Relaxed structures from a DFT study of Ir on Si's site in SiO2 (P3221)

They can include metastable forms and reference structures, such as a clean host or a free molecule. Learned potentials proposed many of the starting structures, and made any amorphous part.

A periodic cell (IrO108Si53, charge -3), relaxed in r2SCAN:
162
Lattice="7.3794 -4.2605 -10.8317 0 8.521 -10.8317 7.3794 4.2605 10.8317" pbc="T T T"
O 8.715 5.373 -17.549
O 5.647 3.628 -16.894
Si 6.189 2.242 -16.277
O 7.585 2.484 -15.543
O 7.667 5.916 -15.129
Si 8.7 2.02 -14.49
Si 6.243 6.229 -14.461
Si 11.133 6.242 -14.475
O 8.251 0.613 -13.812
O 5.625 4.895 -13.814
O 10.68 4.869 -13.756
O 8.781 3.106 -13.284
O 6.349 7.355 -13.302
O 11.255 7.371 -13.303
Si 7.386 -0.041 -12.613
Si 4.777 4.277 -12.567
Si 9.701 4.253 -12.636
O 8.759 5.405 -12.013
O 3.333 7.573 -11.969
O 6.426 1.048 -11.914
O 3.866 5.276 -11.789
O 5.878 3.588 -11.581
O 8.372 -0.668 -11.51
O 8.168 7.902 -11.454
O 10.595 3.639 -11.431
O 13.104 7.907 -11.448
Si 6.307 2.245 -10.837
Si 11.148 2.269 -10.788
Si 8.69 6.51 -10.836
Si 3.628 6.596 -10.648
O 5.248 6.624 -10.221
O 10.159 6.748 -10.214
O 7.735 2.479 -10.124
O 2.636 5.58 -9.761
O 7.666 -2.451 -9.713
O 5.235 1.817 -9.694
O 7.729 5.996 -9.652
O 10.188 1.78 -9.584
O 12.603 6.043 -9.641
O 3.228 7.959 -9.647
Si 6.234 6.215 -9.052
Si 6.245 -2.237 -9.025
Si 3.792 2.042 -9.016
Si 1.299 6.027 -8.964
Si 11.145 6.286 -9.021
Si 8.723 1.994 -8.946
O 5.804 4.821 -8.354
O 8.184 9.144 -8.365
O 13.066 9.173 -8.385
O 8.213 0.621 -8.291
O 10.624 4.916 -8.343
O 6.283 -1.099 -7.878
O 6.328 7.342 -7.888
O 11.172 7.436 -7.886
Ir 2.687 8.568 -7.925
O 3.856 3.144 -7.84
O 8.779 3.135 -7.799
O 1.399 6.808 -7.602
Si 7.244 -0.022 -7.157
Si 4.784 4.315 -7.209
Si 9.699 4.299 -7.17
Si 7.194 8.522 -7.242
Si 12.136 8.552 -7.224
O 6.24 9.677 -6.657
O 6.3 1.162 -6.568
O 13.605 5.377 -6.606
O 3.903 5.512 -6.634
O 11.204 9.698 -6.57
O 11.268 1.208 -6.529
O 8.764 5.444 -6.533
O 0.752 3.676 -6.109
O 8.103 -0.66 -5.968
O 3.234 -0.595 -6.048
O 5.682 3.668 -6.018
O 10.632 3.692 -5.997
O 8.106 7.934 -6.033
O 3.397 8.17 -6.048
Si 8.685 -2.147 -5.517
Si 1.311 2.312 -5.475
Si 3.742 6.714 -5.534
Si 3.769 -1.972 -5.394
Si 6.215 2.281 -5.409
Si 11.159 2.305 -5.358
Si 8.649 6.569 -5.374
O 2.772 2.598 -4.855
O 5.229 -1.728 -4.774
O 7.676 2.516 -4.761
O 5.2 6.76 -4.77
O 10.088 -1.784 -4.745
O 12.595 2.553 -4.672
O 10.093 6.847 -4.715
O 2.741 6.116 -4.373
O 12.526 5.985 -4.31
O 5.225 10.292 -4.279
O 5.206 1.788 -4.245
O 10.128 1.794 -4.216
O 7.654 6.038 -4.219
O 10.137 10.321 -4.232
Si 3.724 2.059 -3.661
Si 8.661 2.022 -3.58
Si 13.657 1.997 -3.59
Si 6.175 6.288 -3.603
Si 11.123 6.289 -3.591
Si 8.646 10.544 -3.649
O 3.123 0.691 -3.102
O 13.135 0.606 -2.964
O 10.556 4.902 -2.979
O 8.121 0.676 -2.898
O 5.707 4.911 -2.893
O 8.162 9.179 -2.936
O 3.794 3.165 -2.485
O 6.259 7.43 -2.457
O 13.807 3.075 -2.401
O 8.711 3.151 -2.428
O 11.258 7.337 -2.387
Si 2.302 -0.051 -1.912
Si 7.191 -0.007 -1.76
Si 12.19 -0.023 -1.807
Si 4.746 4.255 -1.771
Si 9.66 4.283 -1.789
Si 7.213 8.546 -1.79
O 11.253 1.141 -1.187
O 1.493 1.061 -1.071
O 6.219 1.072 -1.058
O 3.824 5.405 -1.113
O 8.732 5.395 -1.095
O 6.288 9.683 -1.128
O 10.633 3.637 -0.671
O 5.637 3.572 -0.618
O 8.126 7.876 -0.647
Si 11.153 2.256 -0.02
Si 1.444 2.212 0.064
Si 6.134 2.209 0.108
Si 8.661 6.538 0.052
Si 6.275 10.796 0.056
O 7.647 2.485 0.644
O 12.585 2.514 0.658
O 10.125 6.745 0.676
O 5.235 6.788 0.663
O 7.71 11.006 0.709
O 2.847 2.48 0.769
O 10.119 1.746 1.112
O 7.662 6.03 1.222
O 5.229 1.78 1.35
Si 8.674 1.999 1.786
Si 6.191 6.237 1.853
Si 3.712 1.843 2.075
O 7.889 8.866 2.208
O 5.659 4.828 2.411
O 10.69 4.897 2.459
O 8.793 3.142 2.926
O 3.772 3.161 3.08
O 6.16 7.249 3.116
Si 4.751 4.271 3.634
Si 9.718 4.282 3.591
Si 7.13 8.478 3.563
O 8.776 5.438 4.205
O 5.74 3.683 4.781
Si 6.197 2.248 5.36
O 7.693 2.396 5.937
O 7.7 6.034 6.519
O 8.566 3.255 8.216

A periodic cell (IrO108Si53, charge -2, atomic moments summing to 0.9 μB), relaxed in r2SCAN:
162
Lattice="7.3794 -4.2605 -10.8317 0 8.521 -10.8317 7.3794 4.2605 10.8317" pbc="T T T"
O 5.648 3.596 -16.878
O 8.24 4.931 -16.864
Si 6.214 2.239 -16.228
Si 8.567 6.311 -16.152
O 7.694 2.395 -15.643
O 7.695 6.285 -14.766
Si 8.762 2.022 -14.499
Si 11.122 6.219 -14.524
Si 6.167 6.355 -14.322
O 8.295 0.633 -13.795
O 10.661 4.897 -13.728
O 5.637 4.951 -13.729
O 11.158 7.431 -13.426
O 8.732 3.148 -13.329
O 6.104 7.492 -13.166
Si 7.355 0 -12.641
Si 4.739 4.273 -12.573
Si 9.672 4.259 -12.639
O 6.384 1.108 -11.966
O 8.723 5.381 -11.978
O 3.789 5.355 -11.869
O 13.019 7.801 -11.564
O 8.315 -0.628 -11.501
O 5.741 3.617 -11.486
O 10.563 3.607 -11.453
O 3.288 7.888 -11.546
O 8.14 7.898 -11.494
Si 6.257 2.245 -10.825
Si 8.674 6.521 -10.842
Si 3.737 6.554 -10.762
O 7.703 2.476 -10.157
O 5.237 6.742 -10.189
O 10.143 6.757 -10.217
O 10.157 1.7 -9.669
O 5.215 1.796 -9.672
O 7.695 6.029 -9.66
O 12.605 5.998 -9.709
O 7.695 -2.336 -9.623
O 2.708 6.129 -9.612
Si 1.176 6.499 -9.162
Si 11.157 6.26 -9.056
Si 6.215 -2.23 -9.035
Si 8.706 1.951 -9.004
Si 3.766 2.061 -9.011
Si 6.231 6.266 -9.017
O 0.859 7.944 -8.612
O 3.649 8.777 -8.611
O 5.732 4.876 -8.371
O 10.644 4.872 -8.406
O 8.213 9.145 -8.38
O 13.023 9.195 -8.39
O 8.18 0.586 -8.339
O 6.167 -1.068 -7.91
O 8.788 3.095 -7.864
O 3.807 3.2 -7.865
O 6.354 7.37 -7.854
O 11.218 7.385 -7.899
Si 7.222 -0.073 -7.204
Si 9.728 4.241 -7.236
Si 4.741 4.352 -7.198
Ir 2.278 8.416 -7.196
Si 7.268 8.519 -7.215
Si 12.15 8.522 -7.22
O 11.187 1.068 -6.577
O 8.813 5.396 -6.585
O 3.885 5.568 -6.602
O 6.364 9.683 -6.59
O 6.353 1.112 -6.526
O 13.554 5.331 -6.51
O 11.205 9.649 -6.539
O 8.118 -0.86 -6.136
O 5.657 3.633 -6.061
O 10.657 3.598 -6.083
O 0.812 3.682 -6.111
O 3.263 -0.615 -6.035
O 8.195 7.882 -6.042
O 3.74 8.313 -5.746
Si 3.77 -2.005 -5.385
Si 11.146 2.206 -5.429
Si 1.328 2.315 -5.442
Si 6.215 2.269 -5.413
Si 8.748 6.505 -5.412
Si 3.881 6.758 -5.446
O 10.091 -1.879 -4.846
O 7.669 2.543 -4.762
O 12.593 2.468 -4.768
O 2.777 2.562 -4.772
O 5.39 6.6 -4.827
O 10.212 6.771 -4.784
O 5.224 -1.747 -4.739
O 10.12 1.742 -4.268
O 2.85 6.157 -4.299
O 5.211 1.756 -4.249
O 7.82 5.938 -4.216
O 12.645 6.049 -4.16
O 5.252 10.315 -4.241
O 10.143 10.283 -4.216
Si 3.757 2.018 -3.603
Si 8.667 1.993 -3.616
Si 13.636 2.015 -3.617
Si 6.321 6.137 -3.636
Si 11.168 6.275 -3.576
Si 8.67 10.52 -3.594
O 3.176 0.65 -2.99
O 8.111 0.619 -2.987
O 13.123 0.641 -2.959
O 5.787 4.763 -2.979
O 10.631 4.882 -2.964
O 8.127 9.144 -2.949
O 13.762 3.149 -2.474
O 6.349 7.244 -2.465
O 8.72 11.657 -2.456
O 3.867 3.097 -2.403
O 8.769 3.104 -2.446
O 11.19 7.384 -2.401
Si 12.12 -0.026 -1.878
Si 2.288 0.001 -1.798
Si 7.185 0.039 -1.79
Si 4.817 4.25 -1.796
Si 9.697 4.253 -1.805
Si 7.171 8.466 -1.829
O 6.063 9.513 -1.295
O 11.201 1.122 -1.203
O 6.351 1.255 -1.156
O 3.876 5.416 -1.198
O 8.772 5.402 -1.161
O 1.35 1.11 -1.103
O 10.63 3.624 -0.648
O 5.759 3.721 -0.596
O 8.103 7.885 -0.637
Si 6.161 10.652 -0.141
Si 11.171 2.234 -0.031
Si 6.311 2.343 0.033
Si 3.763 6.5 -0.004
Si 8.668 6.521 0.001
Si 1.382 2.246 0.056
O 7.697 10.665 0.27
O 12.642 2.474 0.561
O 7.802 2.552 0.623
O 5.216 6.766 0.644
O 2.853 2.368 0.689
O 10.121 6.779 0.655
O 10.209 1.739 1.172
O 5.379 1.843 1.216
O 7.673 5.973 1.151
Si 3.874 1.78 1.842
Si 8.751 2.002 1.811
Si 6.225 6.261 1.806
O 5.665 4.898 2.459
O 10.66 4.927 2.476
O 8.115 9.432 2.541
O 6.369 7.427 2.908
O 3.883 2.971 2.985
O 8.819 3.125 2.972
Si 4.745 4.18 3.591
Si 9.73 4.28 3.626
Si 7.235 8.615 3.592
O 8.79 5.427 4.253
O 5.731 3.646 4.761
Si 6.238 2.26 5.41
O 7.704 2.499 6.048
O 7.702 6.052 6.54

A periodic cell (IrO108Si53, atomic moments summing to 2.7 μB), relaxed in r2SCAN:
162
Lattice="7.3794 -4.2605 -10.8317 0 8.521 -10.8317 7.3794 4.2605 10.8317" pbc="T T T"
O 5.695 3.621 -16.883
O 8.402 4.956 -16.852
Si 6.213 2.247 -16.219
Si 8.581 6.405 -16.101
O 7.709 2.422 -15.651
O 7.674 6.227 -14.787
Si 8.725 2.013 -14.466
Si 11.134 6.229 -14.486
Si 6.141 6.346 -14.317
O 8.25 0.623 -13.793
O 10.634 4.871 -13.781
O 5.627 4.938 -13.736
O 11.16 7.409 -13.379
O 8.725 3.143 -13.309
O 6.12 7.483 -13.166
Si 7.3 0 -12.637
Si 4.723 4.261 -12.579
Si 9.671 4.262 -12.637
O 6.344 1.125 -11.98
O 8.742 5.409 -11.993
O 3.78 5.373 -11.896
O 8.25 -0.623 -11.481
O 5.71 3.629 -11.468
O 10.586 3.628 -11.466
O 13.007 7.843 -11.538
O 3.252 7.909 -11.493
O 8.147 7.913 -11.488
Si 6.239 2.25 -10.824
Si 8.684 6.536 -10.84
Si 3.755 6.552 -10.789
O 7.695 2.479 -10.174
O 5.23 6.765 -10.18
O 10.15 6.767 -10.206
O 10.154 1.717 -9.682
O 5.219 1.782 -9.659
O 7.695 6.031 -9.67
O 12.607 6.005 -9.697
O 7.71 -2.42 -9.623
O 2.736 6.123 -9.604
Si 1.203 6.378 -9.174
Si 6.215 -2.245 -9.053
Si 3.76 2.036 -9.019
Si 8.701 1.965 -9.02
Si 6.238 6.265 -9.023
Si 11.153 6.259 -9.042
O 3.62 8.887 -8.568
O 8.183 0.589 -8.358
O 5.716 4.881 -8.383
O 10.643 4.869 -8.404
O 1.025 7.831 -8.43
O 8.194 9.148 -8.393
O 13.076 9.163 -8.388
O 6.192 -1.091 -7.923
O 8.776 3.099 -7.87
O 3.802 3.176 -7.868
O 6.332 7.375 -7.856
O 11.228 7.381 -7.882
Si 7.214 -0.054 -7.231
Si 9.714 4.246 -7.238
Si 4.755 4.308 -7.217
Ir 2.316 8.522 -7.223
Si 7.266 8.521 -7.221
Si 12.158 8.522 -7.221
O 11.183 1.086 -6.575
O 8.798 5.407 -6.601
O 3.872 5.519 -6.593
O 6.332 9.667 -6.587
O 11.227 9.663 -6.561
O 6.344 1.109 -6.533
O 13.571 5.355 -6.52
O 8.119 -0.855 -6.157
O 5.667 3.633 -6.062
O 10.639 3.611 -6.076
O 0.801 3.673 -6.082
O 3.261 -0.607 -6.037
O 8.193 7.894 -6.049
O 3.616 8.155 -5.874
Si 3.772 -1.997 -5.399
Si 11.14 2.225 -5.423
Si 1.322 2.296 -5.423
Si 6.221 2.263 -5.409
Si 8.749 6.514 -5.427
Si 3.895 6.613 -5.389
O 10.114 -1.863 -4.838
O 2.774 2.544 -4.761
O 7.677 2.535 -4.766
O 12.599 2.479 -4.783
O 5.38 6.674 -4.787
O 10.212 6.772 -4.797
O 5.227 -1.744 -4.745
O 10.128 1.744 -4.257
O 2.826 6.138 -4.27
O 5.23 10.277 -4.263
O 5.22 1.751 -4.248
O 7.808 5.959 -4.232
O 12.643 6.062 -4.159
O 10.149 10.275 -4.236
Si 3.766 2.007 -3.599
Si 8.672 1.995 -3.61
Si 13.619 2.01 -3.619
Si 6.339 6.159 -3.607
Si 11.155 6.271 -3.58
Si 8.684 10.507 -3.602
O 3.206 0.632 -2.978
O 8.12 0.602 -3.002
O 13.091 0.63 -2.976
O 5.764 4.784 -3
O 10.62 4.878 -2.972
O 8.146 9.129 -2.955
O 13.724 3.136 -2.463
O 3.868 3.097 -2.407
O 8.756 3.104 -2.437
O 6.358 7.256 -2.433
O 11.17 7.379 -2.401
O 8.74 11.633 -2.45
Si 12.104 -0.001 -1.864
Si 2.291 -0.002 -1.806
Si 7.197 0.04 -1.794
Si 4.809 4.26 -1.806
Si 9.687 4.26 -1.805
Si 7.196 8.481 -1.817
O 6.119 9.559 -1.277
O 11.173 1.143 -1.21
O 6.36 1.265 -1.179
O 3.87 5.424 -1.204
O 8.756 5.416 -1.174
O 1.346 1.119 -1.134
O 10.618 3.642 -0.636
O 5.765 3.736 -0.611
O 8.117 7.918 -0.609
Si 6.141 10.695 -0.126
Si 1.346 2.248 0.024
Si 11.157 2.249 -0.03
Si 6.34 2.362 -0.004
Si 3.767 6.514 -0.011
Si 8.672 6.526 -0.001
O 7.675 10.813 0.343
O 12.644 2.459 0.549
O 7.81 2.561 0.62
O 5.22 6.772 0.638
O 10.128 6.779 0.646
O 2.827 2.382 0.66
O 10.214 1.748 1.188
O 5.382 1.847 1.176
O 7.677 5.987 1.155
Si 3.897 1.908 1.778
Si 8.751 2.008 1.816
Si 6.222 6.26 1.799
O 5.67 4.89 2.452
O 10.641 4.91 2.466
O 8.121 9.381 2.551
O 6.346 7.416 2.921
O 3.874 3.003 2.981
O 8.799 3.116 2.989
Si 4.756 4.214 3.606
Si 9.715 4.277 3.627
Si 7.214 8.579 3.622
O 8.777 5.425 4.258
O 5.715 3.64 4.772
Si 6.238 2.256 5.412
O 7.695 2.49 6.058
O 7.695 6.041 6.563

A periodic cell (IrO108Si53, charge +2, atomic moments summing to 0.9 μB), relaxed in r2SCAN:
162
Lattice="7.3794 -4.2605 -10.8317 0 8.521 -10.8317 7.3794 4.2605 10.8317" pbc="T T T"
O 8.476 5.134 -17.075
O 5.726 3.651 -16.882
Si 6.23 2.267 -16.227
O 7.735 2.487 -15.656
O 7.683 6.122 -14.918
Si 11.172 6.218 -14.457
Si 8.672 1.993 -14.43
Si 6.159 6.302 -14.361
O 8.154 0.609 -13.807
O 10.61 4.846 -13.832
O 5.663 4.903 -13.754
O 8.734 3.12 -13.283
O 11.179 7.375 -13.34
O 6.222 7.429 -13.214
Si 7.206 0 -12.639
Si 4.735 4.258 -12.593
Si 9.681 4.258 -12.636
O 6.283 1.156 -12.004
O 8.763 5.422 -12.01
O 3.798 5.405 -11.938
O 8.148 -0.61 -11.467
O 10.626 3.645 -11.483
O 8.172 7.918 -11.476
O 13.04 7.876 -11.519
O 5.687 3.652 -11.441
O 3.228 7.934 -11.443
Si 13.538 6.478 -10.914
Si 8.671 -1.992 -10.844
Si 6.231 2.263 -10.825
Si 8.706 6.535 -10.838
Si 3.791 6.561 -10.819
O 7.702 2.497 -10.209
O 5.243 6.796 -10.178
O 10.17 6.764 -10.205
O 10.162 1.743 -9.685
O 7.708 6.03 -9.669
O 12.623 6.01 -9.675
O 7.737 -2.488 -9.615
O 5.247 1.755 -9.646
O 2.794 6.125 -9.585
Si 1.258 6.21 -9.164
Si 6.23 -2.271 -9.047
Si 3.776 1.992 -9.028
Si 8.702 1.994 -9.045
Si 6.255 6.269 -9.026
Si 11.157 6.251 -9.031
O 3.465 9.075 -8.543
O 8.173 0.603 -8.41
O 5.703 4.891 -8.394
O 10.638 4.861 -8.406
O 8.185 9.136 -8.396
O 13.115 9.127 -8.384
O 1.092 7.636 -8.191
O 6.259 -1.135 -7.897
O 3.824 3.124 -7.867
O 8.765 3.102 -7.871
O 6.304 7.379 -7.85
O 11.238 7.366 -7.862
Si 7.216 -0.005 -7.266
Si 4.784 4.246 -7.24
Si 9.701 4.253 -7.237
Ir 2.367 8.517 -7.222
Si 7.263 8.519 -7.221
Si 12.161 8.52 -7.221
O 6.326 1.128 -6.562
O 11.203 1.131 -6.576
O 3.843 5.424 -6.587
O 8.778 5.414 -6.605
O 13.646 5.399 -6.554
O 6.306 9.66 -6.593
O 11.236 9.675 -6.584
O 8.18 -0.721 -6.155
O 5.701 3.64 -6.058
O 10.629 3.641 -6.063
O 3.259 -0.603 -6.038
O 0.793 3.654 -6.033
O 8.183 7.901 -6.046
O 3.478 7.966 -5.911
Si 3.779 -1.993 -5.414
Si 1.324 2.263 -5.399
Si 6.243 2.26 -5.408
Si 11.155 2.265 -5.416
Si 8.747 6.52 -5.429
Si 8.639 -1.956 -5.278
Si 3.876 6.392 -5.318
O 10.175 -1.866 -4.859
O 5.246 -1.755 -4.771
O 2.784 2.515 -4.76
O 7.703 2.507 -4.777
O 12.626 2.5 -4.799
O 5.326 6.687 -4.755
O 10.21 6.764 -4.799
O 5.245 10.242 -4.266
O 5.242 1.758 -4.245
O 10.162 1.753 -4.247
O 2.781 6.036 -4.224
O 7.785 5.985 -4.237
O 12.654 6.055 -4.188
O 10.172 10.276 -4.239
Si 3.784 1.995 -3.599
Si 8.701 1.997 -3.61
Si 13.611 1.994 -3.62
Si 6.341 6.19 -3.576
Si 11.165 6.265 -3.591
Si 8.708 10.506 -3.605
O 3.248 0.616 -2.959
O 8.168 0.591 -3.006
O 13.071 0.606 -3
O 5.755 4.815 -2.989
O 10.635 4.875 -2.973
O 8.177 9.123 -2.966
O 3.864 3.102 -2.419
O 8.763 3.105 -2.436
O 13.663 3.106 -2.445
O 6.35 7.308 -2.424
O 11.188 7.379 -2.417
O 8.762 11.621 -2.435
Si 12.116 0 -1.85
Si 2.302 0.002 -1.807
Si 7.242 0.022 -1.805
Si 4.8 4.26 -1.805
Si 9.701 4.259 -1.804
Si 7.243 8.498 -1.808
O 1.356 1.141 -1.159
O 11.185 1.14 -1.198
O 6.35 1.214 -1.19
O 3.866 5.42 -1.193
O 8.763 5.413 -1.173
O 6.224 9.613 -1.232
O 10.634 3.643 -0.635
O 5.753 3.704 -0.621
O 8.165 7.927 -0.605
Si 6.339 2.328 -0.035
Si 11.164 2.25 -0.021
Si 3.783 6.525 -0.012
Si 8.7 6.522 0.001
O 7.681 10.918 0.48
O 2.779 2.495 0.612
O 7.782 2.531 0.628
O 12.654 2.453 0.575
O 5.24 6.763 0.636
O 10.161 6.766 0.637
O 5.321 1.829 1.14
O 10.209 1.75 1.187
O 7.701 6.013 1.167
Si 3.872 2.128 1.704
Si 8.746 1.996 1.818
Si 6.24 6.258 1.799
O 5.699 4.876 2.447
O 10.631 4.875 2.45
O 8.183 9.228 2.537
O 3.843 3.09 2.978
O 8.779 3.104 2.992
O 6.322 7.389 2.954
Si 4.784 4.27 3.629
Si 9.703 4.265 3.624
Si 7.217 8.522 3.654
O 8.768 5.417 4.257
O 5.703 3.627 4.783
Si 6.256 2.249 5.414
O 7.709 2.488 6.057
O 7.703 6.02 6.596

A periodic cell (IrO108Si53, charge -4, atomic moments summing to 0.9 μB), relaxed in r2SCAN:
162
Lattice="7.3794 -4.2605 -10.8317 0 8.521 -10.8317 7.3794 4.2605 10.8317" pbc="T T T"
Ir 8.579 3.97 -18.62
O 6.738 3.475 -17.842
Si 6.234 2.469 -16.379
O 7.644 2.717 -15.573
O 7.706 6.05 -15.107
Si 11.08 5.799 -14.869
Si 8.605 2.123 -14.455
Si 6.286 6.279 -14.42
O 8.032 0.706 -13.904
O 10.619 4.785 -13.679
O 5.812 4.91 -13.728
O 11.212 7.187 -13.641
O 8.658 3.111 -13.157
O 6.378 7.395 -13.246
Si 7.228 -0.005 -12.705
Si 4.833 4.237 -12.653
Si 9.646 4.237 -12.556
O 3.887 5.349 -11.976
O 6.292 1.013 -11.852
O 8.751 5.41 -11.901
O 8.359 -0.626 -11.729
O 13.065 7.697 -11.709
O 5.766 3.577 -11.505
O 3.305 7.839 -11.482
O 8.236 7.947 -11.452
O 10.553 3.591 -11.373
Si 6.258 2.23 -10.787
Si 3.769 6.453 -10.789
Si 8.749 6.567 -10.779
O 7.744 2.44 -10.196
O 5.257 6.712 -10.191
O 10.206 6.806 -10.149
O 7.604 -2.196 -9.799
O 12.667 5.96 -9.764
O 2.773 5.921 -9.667
O 10.189 1.648 -9.647
O 7.732 6.095 -9.608
O 5.266 1.939 -9.541
Si 6.167 -2.095 -9.087
Si 8.739 1.972 -9.013
Si 6.258 6.329 -8.993
Si 11.288 6.329 -9.025
Si 1.293 6.387 -9.016
Si 3.82 2.203 -8.867
O 2.947 8.979 -8.464
O 13.058 9.291 -8.543
O 10.72 4.941 -8.391
O 8.2 0.658 -8.277
O 8.39 9.084 -8.284
O 3.366 0.821 -8.177
O 5.756 5.003 -8.232
O 6.171 -0.916 -7.956
O 8.83 3.178 -7.95
O 11.467 7.428 -7.896
O 6.332 7.504 -7.895
O 3.792 3.408 -7.78
Si 9.76 4.307 -7.276
Si 7.139 0.113 -7.173
Si 7.332 8.542 -7.192
Si 12.531 8.495 -7.16
Si 4.69 4.581 -7.078
O 8.292 -2.636 -6.928
O 6.199 1.366 -6.687
O 6.467 9.784 -6.678
O 11.512 9.818 -6.741
O 11.183 1.104 -6.601
O 8.784 5.423 -6.644
O 13.648 5.333 -6.466
O 3.899 5.874 -6.51
O 0.846 3.625 -6.134
O 10.641 3.634 -6.105
O 3.254 -0.62 -5.973
O 8.118 7.848 -5.961
O 7.941 -0.377 -5.851
O 5.538 3.821 -5.903
Si 8.553 -1.911 -5.573
O 12.429 7.895 -5.567
Si 3.854 -2.053 -5.47
Si 11.127 2.244 -5.453
Si 1.29 2.259 -5.438
Si 6.137 2.39 -5.439
Si 8.719 6.453 -5.398
Si 3.801 6.925 -5.191
O 3.586 8.503 -5.247
O 10.072 -1.858 -4.993
O 2.751 2.462 -4.773
O 12.572 2.471 -4.789
O 7.623 2.57 -4.839
O 10.163 6.661 -4.768
O 5.199 -1.706 -4.649
O 5.283 6.641 -4.559
O 10.151 10.134 -4.4
O 5.211 1.776 -4.259
O 10.078 1.811 -4.3
O 7.742 5.828 -4.27
O 5.31 10.159 -4.345
O 12.765 5.922 -4.235
O 2.712 6.17 -4.217
Si 8.624 2.094 -3.664
Si 11.308 6.248 -3.691
Si 8.75 10.45 -3.672
Si 3.753 1.983 -3.602
Si 13.575 1.968 -3.626
Si 6.334 6.071 -3.522
O 13.086 0.549 -3.075
O 10.724 4.899 -2.976
O 8.19 9.077 -3.023
O 3.264 0.607 -2.938
O 8.124 0.771 -2.903
O 5.843 4.689 -2.839
O 8.681 3.295 -2.588
O 11.289 7.386 -2.518
O 8.877 11.547 -2.494
O 3.816 3.101 -2.434
O 13.653 3.08 -2.449
O 6.531 7.137 -2.333
Si 12.087 -0.249 -2.051
Si 9.732 4.292 -1.879
Si 2.347 -0.066 -1.782
Si 7.261 0.034 -1.759
Si 7.329 8.429 -1.814
Si 4.787 4.177 -1.728
O 11.239 0.942 -1.285
O 3.9 5.405 -1.177
O 6.252 9.462 -1.245
O 1.384 1.05 -1.129
O 6.262 1.09 -1.062
O 8.896 5.428 -1.097
O 10.59 3.466 -0.814
O 8.313 7.931 -0.632
O 5.587 3.528 -0.485
Si 11.156 2.107 -0.165
Si 1.345 2.29 -0.071
Si 6.274 10.655 -0.138
Si 3.784 6.482 0.025
Si 8.762 6.551 0.056
Si 6.114 2.14 0.16
O 7.772 10.82 0.386
O 12.532 2.566 0.528
O 2.778 2.495 0.628
O 5.237 6.746 0.664
O 7.572 2.398 0.809
O 10.18 6.809 0.765
O 10.1 1.644 0.967
O 7.693 6.025 1.156
O 5.107 1.568 1.267
Si 8.77 1.941 1.797
Si 6.241 6.253 1.835
Si 3.596 1.814 1.885
O 8.107 9.176 2.4
O 5.692 4.861 2.452
O 8.973 3.138 2.862
O 3.832 3.027 2.972
O 6.309 7.361 2.996
Si 4.735 4.198 3.591
Si 7.226 8.578 3.601
Si 9.774 4.283 3.664
O 8.717 5.334 4.288
O 5.701 3.652 4.773
Si 6.274 2.277 5.394
O 7.724 2.531 6.063
O 7.668 6.061 6.57

A periodic cell (IrO48Si23, charge -3), relaxed in r2SCAN:
72
Lattice="-4.9196 -8.521 0 -9.8392 0 0 0 0 -10.8317" pbc="T T T"
Si -8.818 -6.277 -10.723
Si -3.705 -6.312 -10.749
Si -6.002 -2.167 -10.731
O -9.46 -2.137 -10.383
O -4.569 -1.82 -10.071
O -5.117 -6.239 -10.02
O -7.589 -5.708 -9.853
O -2.118 -2.674 -9.759
O -9.887 -6.897 -9.703
O -12.33 -6.266 -9.734
O -7.045 -2.65 -9.613
Si -6.315 -6.176 -8.97
Si -8.537 -2.306 -9.028
Si -3.494 -2.332 -8.976
Si -11.181 -6.738 -8.683
O -6.595 -7.678 -8.441
O -9.038 -3.687 -8.318
O -4.007 -3.654 -8.23
O -8.703 -1.042 -8.114
O -11.252 -8.101 -7.881
O -3.261 -1.153 -7.909
O -10.915 -5.419 -7.764
O -6.12 -5.119 -7.781
Si -7.373 -8.444 -7.266
O -13.693 -6.838 -7.15
Si -9.962 -4.293 -7.155
Si -5.075 -4.091 -7.054
O -8.367 -7.393 -6.563
O -10.858 -3.111 -6.493
O -5.862 -2.818 -6.546
Ir -7.618 -0.304 -6.529
O -1.442 -0.514 -6.152
O -9.032 -4.92 -5.987
O -4.327 -4.721 -5.777
Si -3.708 -6.261 -5.696
Si -8.513 -6.316 -5.361
Si -10.837 -1.889 -5.444
Si -6.132 -1.593 -5.397
O -12.097 -6.065 -4.981
O -9.322 -1.686 -4.869
O -11.385 -8.428 -4.823
O -4.522 -1.583 -4.841
O -7.069 -6.043 -4.702
O -4.623 -6.959 -4.469
O -9.491 -6.88 -4.237
O -6.904 -2.47 -4.155
O -2.023 -2.207 -4.237
Si -11.126 -6.865 -3.926
Si -5.941 -6.548 -3.668
Si -3.548 -2.058 -3.678
Si -8.392 -2.24 -3.614
O -10.963 -5.358 -2.975
O -9.001 -3.597 -2.986
O -3.983 -3.443 -2.978
O -6.487 -7.823 -2.833
O -5.691 -5.386 -2.576
O -11.538 -7.644 -2.524
O -8.454 -1.1 -2.466
O -3.517 -0.985 -2.454
Si -10.129 -4.377 -2.083
Si -4.764 -4.282 -1.865
Si -7.431 -8.494 -1.712
Si -7.542 -0.055 -1.641
O -11.042 -3.219 -1.374
O -5.75 -3.347 -0.984
O -8.291 -7.423 -0.898
O -3.68 -5.018 -0.906
O -13.499 -7.666 -0.796
O -9.383 -5.092 -0.82
O -6.565 -0.86 -0.637
O -1.589 -0.756 -0.648
Si -10.954 -2.207 -0.12
